Relaxed structures: Rh21NiPt2

In Rh21NiPt2, every Ni atom was replaced by Co or Pd. Each began in the structure of Rh21NiPt2, and the atoms and the lattice relaxed within its symmetry.

Rh21CoPt2 (Immm), spin-polarized, relaxed in PBEsol:
{"group": "Immm", "cell": {"a": 5.352, "b": 7.557, "c": 16.051}, "sites": [["Co", "2a", 0, 0, 0], ["Pt", "4i", 0, 0, 0.3334], ["Rh", "2b", 0, 0.5, 0.5], ["Rh", "2c", 0, 0, 0.5], ["Rh", "2d", 0, 0.5, 0], ["Rh", "4i", 0, 0, 0.164], ["Rh", "4j", 0, 0.5, 0.1665], ["Rh", "4j", 0, 0.5, 0.3335], ["Rh", "8k", 0.25, 0.25, 0.25], ["Rh", "16o", 0.2472, 0.2464, 0.0819]]}

Rh21PdPt2 (Immm), relaxed in PBEsol:
{"group": "Immm", "cell": {"a": 5.367, "b": 7.59, "c": 16.107}, "sites": [["Pd", "2a", 0, 0, 0], ["Pt", "4i", 0, 0, 0.3332], ["Rh", "2b", 0, 0.5, 0.5], ["Rh", "2c", 0, 0, 0.5], ["Rh", "2d", 0, 0.5, 0], ["Rh", "4i", 0, 0, 0.1666], ["Rh", "4j", 0, 0.5, 0.1668], ["Rh", "4j", 0, 0.5, 0.334], ["Rh", "8k", 0.25, 0.25, 0.25], ["Rh", "16o", 0.2498, 0.2497, 0.4167]]}
